Relaxed structures: Cs3LaI6

In Cs3LaI6, one La atom in 4 was replaced by Sr or Y. All runs used one cell of 40 atoms, in which the atoms and the lattice relaxed.

Cs3LaI6 (P42/m), relaxed in r2SCAN:
{"group": "P4_2/m", "cell": {"a": 10.716, "c": 8.829}, "sites": [["Cs", "2a", 0, 0, 0], ["Cs", "4j", 0.2321, 0.5883, 0.5], ["I", "4j", 0.2863, 0.5711, 0], ["I", "8k", 0.062, 0.2982, 0.253], ["La", "2c", 0, 0.5, 0]]}

Cs3LaI6 (P42/m), relaxed in PBEsol:
{"group": "P4_2/m", "cell": {"a": 10.481, "c": 8.637}, "sites": [["Cs", "2a", 0, 0, 0], ["Cs", "4j", 0.2318, 0.5912, 0.5], ["I", "4j", 0.2879, 0.5737, 0], ["I", "8k", 0.0649, 0.297, 0.255], ["La", "2c", 0, 0.5, 0]]}

Cs3LaI6 (P42/m), relaxed in r2SCAN+rVV10:
{"group": "P4_2/m", "cell": {"a": 10.541, "c": 8.643}, "sites": [["Cs", "2a", 0, 0, 0], ["Cs", "4j", 0.2315, 0.5939, 0.5], ["I", "4j", 0.2891, 0.5748, 0], ["I", "8k", 0.0675, 0.2965, 0.2557], ["La", "2c", 0, 0.5, 0]]}

Sr substituting for La in Cs3LaI6 (P42/m), 1 in 4, spin-polarized, relaxed in r2SCAN:
{"group": "C2/m", "cell": {"a": 21.299, "b": 17.71, "c": 15.041, "beta": 134.48}, "sites": [["Cs", "4e", 0.25, 0.25, 0], ["Cs", "4i", 0.1634, 0, 0.5932], ["Cs", "4i", 0.1661, 0.5, 0.5994], ["Cs", "4i", 0.249, 0, 0.9937], ["Cs", "8j", 0.0698, 0.2552, 0.2272], ["I", "4i", 0.1058, 0, 0.2858], ["I", "4i", 0.106, 0.5, 0.2935], ["I", "8j", 0.0662, 0.125, 0.6982], ["I", "8j", 0.0689, 0.3776, 0.7039], ["I", "8j", 0.1322, 0.1256, 0.0614], ["I", "8j", 0.1393, 0.3717, 0.0738], ["I", "8j", 0.1787, 0.2589, 0.5705], ["La", "2a", 0, 0, 0], ["La", "4h", 0, 0.252, 0.5], ["Sr", "2b", 0, 0.5, 0]]}

Sr substituting for La in Cs3LaI6 (P42/m), 1 in 4, spin-polarized, relaxed in PBEsol:
{"group": "C2/m", "cell": {"a": 20.874, "b": 17.25, "c": 14.735, "beta": 134.57}, "sites": [["Cs", "4e", 0.25, 0.25, 0], ["Cs", "4i", 0.1654, 0, 0.5963], ["Cs", "4i", 0.1662, 0.5, 0.5994], ["Cs", "4i", 0.2489, 0, 0.9946], ["Cs", "8j", 0.0687, 0.2574, 0.2282], ["I", "4i", 0.1053, 0, 0.2871], ["I", "4i", 0.1065, 0.5, 0.2948], ["I", "8j", 0.0655, 0.1237, 0.6999], ["I", "8j", 0.0686, 0.3789, 0.705], ["I", "8j", 0.1338, 0.1274, 0.0641], ["I", "8j", 0.1417, 0.3706, 0.0767], ["I", "8j", 0.1807, 0.2588, 0.5733], ["La", "2a", 0, 0, 0], ["La", "4h", 0, 0.2518, 0.5], ["Sr", "2b", 0, 0.5, 0]]}

Sr substituting for La in Cs3LaI6 (P42/m), 1 in 4, spin-polarized, relaxed in r2SCAN+rVV10:
{"group": "C2/m", "cell": {"a": 20.998, "b": 17.293, "c": 14.826, "beta": 134.59}, "sites": [["Cs", "4e", 0.25, 0.25, 0], ["Cs", "4i", 0.1653, 0, 0.5973], ["Cs", "4i", 0.1666, 0.5, 0.6019], ["Cs", "4i", 0.2494, 0, 0.995], ["Cs", "8j", 0.0672, 0.2545, 0.2273], ["I", "4i", 0.1063, 0, 0.2888], ["I", "4i", 0.1065, 0.5, 0.2961], ["I", "8j", 0.0649, 0.1231, 0.7007], ["I", "8j", 0.0673, 0.3789, 0.7051], ["I", "8j", 0.1354, 0.1273, 0.0663], ["I", "8j", 0.1419, 0.3705, 0.0778], ["I", "8j", 0.1816, 0.257, 0.5736], ["La", "2a", 0, 0, 0], ["La", "4h", 0, 0.2513, 0.5], ["Sr", "2b", 0, 0.5, 0]]}

Y substituting for La in Cs3LaI6 (P42/m), 1 in 4, relaxed in r2SCAN:
{"group": "C2/m", "cell": {"a": 21.338, "b": 17.592, "c": 15.107, "beta": 134.92}, "sites": [["Cs", "4e", 0.25, 0.25, 0], ["Cs", "4i", 0.0716, 0.5, 0.4072], ["Cs", "4i", 0.0748, 0, 0.4161], ["Cs", "4i", 0.2495, 0.5, 0.0017], ["Cs", "8j", 0.1594, 0.2527, 0.2304], ["I", "4i", 0.1737, 0.5, 0.2734], ["I", "4i", 0.1791, 0, 0.2869], ["I", "8j", 0.0667, 0.378, 0.9392], ["I", "8j", 0.0698, 0.1272, 0.9375], ["I", "8j", 0.1084, 0.251, 0.4292], ["I", "8j", 0.1318, 0.1237, 0.7016], ["I", "8j", 0.1321, 0.3771, 0.7032], ["La", "2a", 0, 0, 0], ["La", "4h", 0, 0.2511, 0.5], ["Y", "2b", 0, 0.5, 0]]}

Y substituting for La in Cs3LaI6 (P42/m), 1 in 4, relaxed in PBEsol:
{"group": "C2/m", "cell": {"a": 20.853, "b": 17.203, "c": 14.769, "beta": 134.89}, "sites": [["Cs", "4e", 0.25, 0.25, 0], ["Cs", "4i", 0.1605, 0.5, 0.5875], ["Cs", "4i", 0.1661, 0, 0.5964], ["Cs", "4i", 0.2481, 0.5, 0.9986], ["Cs", "8j", 0.0691, 0.2528, 0.2301], ["I", "4i", 0.0988, 0.5, 0.275], ["I", "4i", 0.1069, 0, 0.2884], ["I", "8j", 0.0688, 0.3774, 0.7027], ["I", "8j", 0.0699, 0.122, 0.7044], ["I", "8j", 0.1297, 0.3768, 0.0639], ["I", "8j", 0.1346, 0.1283, 0.066], ["I", "8j", 0.1815, 0.2492, 0.5736], ["La", "2a", 0, 0, 0], ["La", "4h", 0, 0.249, 0.5], ["Y", "2b", 0, 0.5, 0]]}

Y substituting for La in Cs3LaI6 (P42/m), 1 in 4, relaxed in r2SCAN+rVV10:
{"group": "C2/m", "cell": {"a": 20.964, "b": 17.216, "c": 14.858, "beta": 134.85}, "sites": [["Cs", "4e", 0.25, 0.25, 0], ["Cs", "4i", 0.1612, 0.5, 0.5891], ["Cs", "4i", 0.1663, 0, 0.5976], ["Cs", "4i", 0.248, 0.5, 0.9984], ["Cs", "8j", 0.0677, 0.2519, 0.2301], ["I", "4i", 0.0993, 0.5, 0.276], ["I", "4i", 0.1069, 0, 0.2894], ["I", "8j", 0.0677, 0.3776, 0.7028], ["I", "8j", 0.069, 0.1215, 0.7049], ["I", "8j", 0.1305, 0.3762, 0.065], ["I", "8j", 0.1362, 0.1286, 0.0686], ["I", "8j", 0.1827, 0.2484, 0.5748], ["La", "2a", 0, 0, 0], ["La", "4h", 0, 0.2488, 0.5], ["Y", "2b", 0, 0.5, 0]]}
